ReMoPSb3 (Cm)

ReMoPSb3 was modelled from WMoPAs3 (Cm; itself made from Mo2PAs3 by substitution) by replacing W by Re, then replacing As by Sb.

How was it computed?
PBEsol: plane-wave DFT (our DFT code), gave the structure
HSE06: hybrid DFT (our DFT code), relaxed for itself
MACE-MPA-0: machine-learned potential, relaxed for itself
r2SCAN: meta-GGA DFT (VASP), relaxed for itself

Computing times, on virtual CPUs of a shared Intel Xeon server
Method | k-points | One run
PBEsol (our DFT code) | 13×13×6 | 3.1 min on 1 CPU
r2SCAN (VASP) | 13×13×6 | not given
HSE06 (our DFT code) | 11×11×5 | 3.2 min on 8 CPUs
HISS (our DFT code) | 11×11×5 | 2.4 min on 8 CPUs
MACE-MPA-0 | n/a | under 1 s on 1 CPU
One run is the wall time to compute the 6-atom cell from scratch, at fixed geometry with those k-points, plus any analysis of its bands, orbitals and charges, which differs between methods.

The formation energy's elemental references include orthorhombic P. HSE06 tends to make a metal's bands too wide and its moments too large, so a GGA is often nearer to measurement. The density of states is a broadened average over interpolated bands, and can be 20% or more from the value at the Fermi level itself.

Where are the atoms?
The crystal is monoclinic (Cm). Its primitive cell in POSCAR format:
ReMoPSb3
1.0
4.7528 -1.7586 0.0001
4.7528 1.7586 0.0001
-4.0769 0 6.8088
P Sb Mo Re
1 3 1 1
Direct
0.8357 0.8357 0.4658
0.6005 0.6005 0.8841
0.4128 0.4128 0.1155
0.1317 0.1317 0.5313
0.1682 0.1682 0.2139
0.851 0.851 0.7893

What does the calculation predict?
Property | PBEsol | HSE06 | MACE-MPA-0 | r2SCAN
Formation energy (eV/atom) | 0.004 | 0.005 | 0.042 | 0.056
Volume per atom (Å³) | 18.97 | 18.95 | 19.35 | 19.42
Bulk modulus (GPa) | n/a | n/a | 115 | n/a
Density of states at E_F (states/eV per atom) | 0.49 | 0.37 | n/a | 0.48

It has no band gap in PBEsol, and the states at the Fermi level are mainly Re d, Mo d and Sb p. It has none in HSE06 or HISS either.

What is known of its stability?
At 0 K, MACE-MPA-0 finds no imaginary vibration in a supercell of 48 atoms.